Relaxed structures: La4Ti3O12

In La4Ti3O12, one Ti atom in 6 (site 2 of 2) was replaced by Fe or Ga. All runs used one cell of 38 atoms, in which the atoms and the lattice relaxed.

Fe substituting for Ti (site 2 of 2) in La4Ti3O12 (R-3), 1 in 6, spin-polarized, relaxed in r2SCAN:
38
Lattice="-5.5452 0 0 -2.7726 -4.8023 0 0 3.2015 17.4779" pbc="T T T"
Ti 0 0 0.002
O -3.092 -3.207 1.089
O -1.222 -1.074 1.089
O -4.004 -0.521 1.089
La -5.545 -3.202 1.206
Ti -2.773 -1.601 2.405
O -7.086 -2.733 3.214
O -4.369 -2.101 3.214
O -2.408 0.032 3.214
La -5.545 0 3.498
La -5.545 -3.202 5.261
O -3.09 -3.231 5.549
O -1.202 -1.06 5.549
O -4.026 -0.511 5.549
Fe -2.773 -1.601 6.382
La -5.545 0 7.525
O -7.081 -2.664 7.642
O -4.312 -2.141 7.642
O -2.471 0.002 7.642
Ti -5.545 -3.202 8.728
O -5.858 -1.606 9.81
O -3.998 0.532 9.81
O -1.234 1.074 9.81
La -2.773 -1.601 9.913
Ti -5.545 0 11.122
O -4.315 -1.131 11.936
O -1.594 -0.5 11.936
O -5.181 1.631 11.936
La -2.773 1.601 12.247
La -2.773 -1.601 13.959
O -5.911 -1.63 14.269
O -3.951 0.498 14.269
O -1.229 1.132 14.269
Ti -5.545 0 15.089
La -2.773 1.601 16.283
O -4.316 -1.08 16.398
O -7.095 -0.525 16.398
O -5.225 1.604 16.398

Fe substituting for Ti (site 2 of 2) in La4Ti3O12 (R-3), 1 in 6, spin-polarized, relaxed in PBEsol:
38
Lattice="-5.5129 0 0 -2.7565 -4.7743 0 0 3.1829 17.2913" pbc="T T T"
Ti 0 0 0.004
O -3.079 -3.185 1.088
O -1.215 -1.074 1.088
O -3.975 -0.515 1.088
La -5.513 -3.183 1.198
Ti -2.756 -1.591 2.39
O -7.038 -2.727 3.195
O -4.356 -2.09 3.195
O -2.388 0.043 3.195
La -5.513 0 3.459
La -5.513 -3.183 5.205
O -3.08 -3.215 5.479
O -6.702 -1.06 5.479
O -4 -0.5 5.479
Fe -2.756 -1.591 6.299
La -5.513 0 7.443
O -7.047 -2.655 7.551
O -4.289 -2.118 7.551
O -2.446 -0.001 7.551
Ti -5.513 -3.183 8.627
O -5.831 -1.592 9.706
O -3.975 0.52 9.706
O -1.219 1.071 9.706
La -2.756 -1.591 9.807
Ti -5.513 0 11.005
O -4.284 -1.135 11.816
O -1.597 -0.497 11.816
O -5.145 1.632 11.816
La -2.756 1.591 12.109
La -2.756 -1.591 13.806
O -5.882 -1.631 14.11
O -3.916 0.496 14.11
O -1.228 1.135 14.11
Ti -5.513 0 14.922
La -2.756 1.591 16.104
O -4.298 -1.076 16.224
O -7.053 -0.514 16.224
O -5.188 1.59 16.224

Ga substituting for Ti (site 2 of 2) in La4Ti3O12 (R-3), 1 in 6, spin-polarized, relaxed in r2SCAN:
38
Lattice="-5.5721 0 0 -2.786 -4.8256 0 0 3.2171 17.3886" pbc="T T T"
Ti -5.572 0 0.008
O -3.114 -3.219 1.082
O -1.227 -1.087 1.082
O -4.017 -0.519 1.082
La -5.572 -3.217 1.209
Ti -2.786 -1.609 2.393
O -7.129 -2.747 3.201
O -4.387 -2.104 3.201
O -2.415 0.025 3.201
La -5.572 0 3.551
La -5.572 -3.217 5.232
O -3.183 -3.282 5.5
O -6.71 -1.116 5.5
O -4.037 -0.428 5.5
Ga -2.786 -1.609 6.356
La -5.572 0 7.44
O -7.111 -2.688 7.6
O -4.344 -2.149 7.6
O -2.475 0.011 7.6
Ti -5.572 -3.217 8.68
O -5.896 -1.616 9.767
O -4.011 0.528 9.767
O -1.238 1.088 9.767
La -2.786 -1.609 9.862
Ti -5.572 0 11.062
O -4.341 -1.14 11.876
O -1.603 -0.496 11.876
O -5.2 1.637 11.876
La -2.786 1.609 12.175
La -2.786 -1.609 13.886
O -5.945 -1.635 14.199
O -3.969 0.494 14.199
O -1.23 1.141 14.199
Ti -5.572 0 15.01
La -2.786 1.609 16.201
O -4.338 -1.091 16.318
O -7.134 -0.523 16.318
O -5.244 1.614 16.318

Ga substituting for Ti (site 2 of 2) in La4Ti3O12 (R-3), 1 in 6, spin-polarized, relaxed in PBEsol:
38
Lattice="-5.5396 0 0 -2.7698 -4.7974 0 0 3.1983 17.2359" pbc="T T T"
Ti -5.54 0 0.006
O -3.098 -3.196 1.069
O -1.223 -1.085 1.069
O -3.988 -0.516 1.069
La -5.54 -3.198 1.201
Ti -2.77 -1.599 2.374
O -7.079 -2.739 3.174
O -4.372 -2.095 3.174
O -2.398 0.036 3.174
La -5.54 0 3.513
La -5.54 -3.198 5.189
O -3.17 -3.28 5.442
O -6.653 -1.105 5.442
O -4.026 -0.412 5.442
Ga -2.77 -1.599 6.284
La -5.54 0 7.381
O -7.075 -2.681 7.54
O -4.323 -2.127 7.54
O -2.45 0.01 7.54
Ti -5.54 -3.198 8.603
O -5.867 -1.604 9.695
O -3.987 0.518 9.695
O -1.225 1.085 9.695
La -2.77 -1.599 9.782
Ti -5.54 0 10.973
O -4.308 -1.143 11.783
O -1.606 -0.495 11.783
O -5.165 1.638 11.783
La -2.77 1.599 12.061
La -2.77 -1.599 13.767
O -5.915 -1.636 14.065
O -3.935 0.493 14.065
O -1.229 1.143 14.065
Ti -5.54 0 14.872
La -2.77 1.599 16.053
O -4.318 -1.084 16.166
O -7.089 -0.516 16.166
O -5.212 1.6 16.166
